Trigonal Ce2PAs from first principles

The starting structure is that of CeP (Fm-3m), with half of the P replaced by As in one ordered arrangement.

PBEsol: plane-wave DFT (VASP), gave the structure
MACE-MPA-0: machine-learned potential, relaxed for itself

Computing times, on virtual CPUs of a shared server
Method | k-points | One run
PBEsol (VASP) | 10×10×10 | 1.9 min on 16 CPUs
MACE-MPA-0 | n/a | under 1 s on 1 CPU
One run is the wall time to compute the 4-atom cell from scratch, at fixed geometry with those k-points, plus any analysis of its bands, orbitals and charges, which differs between methods.

The density of states is a broadened average over interpolated bands, and can be 20% or more from the value at the Fermi level itself. The formation energy's elemental references include orthorhombic P. The Fermi velocity is from interpolated bands, which at times puts it 10 to 20% too low. The spins were started parallel, and another order may lie lower.

The crystal is trigonal, R-3m (No. 166, hexagonal axes), with a = 4.092 Å, c = 20.098 Å. Its sites are P 3a (0, 0, 0); As 3b (0, 0, 1/2); Ce 6c (0, 0, 0.2528).

Property | Method and value
Formation energy (eV/atom) | PBEsol gives −1.403, MACE-MPA-0 gives −1.455
Spin moment per atom (μB) | PBEsol gives 0.23
Volume per atom (Å³) | PBEsol gives 24.29, MACE-MPA-0 gives 25.37
Bulk modulus (GPa) | MACE-MPA-0 gives 65
Density of states at E_F (states/eV per atom) | PBEsol gives 2.25
Mean Fermi velocity (10⁵ m/s) | PBEsol gives 1.1

It has no band gap in PBEsol, and the states at the Fermi level are mainly Ce f.

At 0 K, MACE-MPA-0 finds no imaginary vibration in a supercell of 16 atoms.